Computed properties of NbW4TiC6 (P-6m2)

This crystal was derived from NbW4MoC6 (P-6m2; itself made from WC by substitution) by replacing Mo by Ti.

Our DFT code relaxed the cell in r2SCAN, with our DFT code's soft PAW datasets, plane waves to 500 eV, Gaussian smearing of 0.1 eV. That geometry also served for the hybrid HSE06 (our DFT code). A copy was also relaxed with PBEsol (our DFT code).

Computing times, on virtual CPUs of a shared AMD EPYC server
Method | k-points | One run
r2SCAN (our DFT code) | 13×13×2 | 2.2 min on 1 CPU
PBEsol (our DFT code) | 13×13×2 | 79 s on 1 CPU
revTPSS (VASP) | 13×13×2 | not given
rMS-RPBEl (VASP) | 13×13×2 | not given
HSE06 (our DFT code) | 12×12×2 | 68 s on 8 CPUs
One run is the wall time to compute the 12-atom cell from scratch, at fixed geometry with those k-points, plus any analysis of its bands, orbitals and charges, which differs between methods.

r2SCAN tends to overstate a metal's moments. The formation energy's elemental references include diamond-cubic C. HSE06 tends to make a metal's bands too wide and its moments too large, so a GGA is often nearer to measurement. The density of states is a broadened average over interpolated bands, and can be 20% or more from the value at the Fermi level itself. The spins were started parallel, and another order may lie lower.

data_NbW4TiC6
_symmetry_space_group_name_H-M 'P-6m2'
_symmetry_Int_Tables_number 187
_cell_length_a 2.947
_cell_length_b 2.947
_cell_length_c 16.967
_cell_angle_alpha 90
_cell_angle_beta 90
_cell_angle_gamma 120
loop_
_atom_site_label
_atom_site_fract_x
_atom_site_fract_y
_atom_site_fract_z
C1 0.6667 0.3333 0.0853
C2 0.6667 0.3333 0.2481
C3 0.6667 0.3333 0.4113
Nb1 0 0 0.5
Ti1 0 0 0
W1 0 0 0.1641
W2 0 0 0.3311

Property | r2SCAN | HSE06 | PBEsol
Formation energy (eV/atom) | −0.249 | n/a | −0.239
Spin moment per atom (μB) | 0.04 | 0.07 | 0.04
Volume per atom (Å³) | 10.63 | n/a | 10.47
Bulk modulus (GPa) | n/a | n/a | 349
Density of states within 0.4 eV of E_F (states/eV per atom) | 0.39 | 0.30 | 0.43
Shear modulus (GPa) | n/a | n/a | 199

It has no band gap in r2SCAN. It has none in HSE06 either.

At 0 K, PBEsol finds no imaginary vibration at the zone centre.